Relaxed structures: BaWO3

In BaWO3, every Ba atom was replaced by Ca or Sr. Each began in the structure of BaWO3, and the atoms and the lattice relaxed within its symmetry.

CaWO3 (Pm-3m), unstable to distortion according to a learned potential, relaxed in PBEsol (VASP):
{"group": "Pm-3m", "cell": {"a": 3.936}, "sites": [["Ca", "1b", 0.5, 0.5, 0.5], ["O", "3d", 0, 0, 0.5], ["W", "1a", 0, 0, 0]]}

SrWO3 (Pm-3m), unstable to distortion according to a learned potential, relaxed in r2SCAN (VASP):
{"group": "Pm-3m", "cell": {"a": 3.991}, "sites": [["O", "3d", 0, 0, 0.5], ["Sr", "1b", 0.5, 0.5, 0.5], ["W", "1a", 0, 0, 0]]}

SrWO3 (Pm-3m), held on the lattice of BaWO3, relaxed in r2SCAN (VASP):
{"group": "Pm-3m", "cell": {"a": 4.05}, "sites": [["O", "3d", 0, 0, 0.5], ["Sr", "1b", 0.5, 0.5, 0.5], ["W", "1a", 0, 0, 0]]}

SrWO3 (Pm-3m), held on the lattice of BaWO3, relaxed in PBEsol (VASP):
{"group": "Pm-3m", "cell": {"a": 4.024}, "sites": [["O", "3d", 0, 0, 0.5], ["Sr", "1b", 0.5, 0.5, 0.5], ["W", "1a", 0, 0, 0]]}
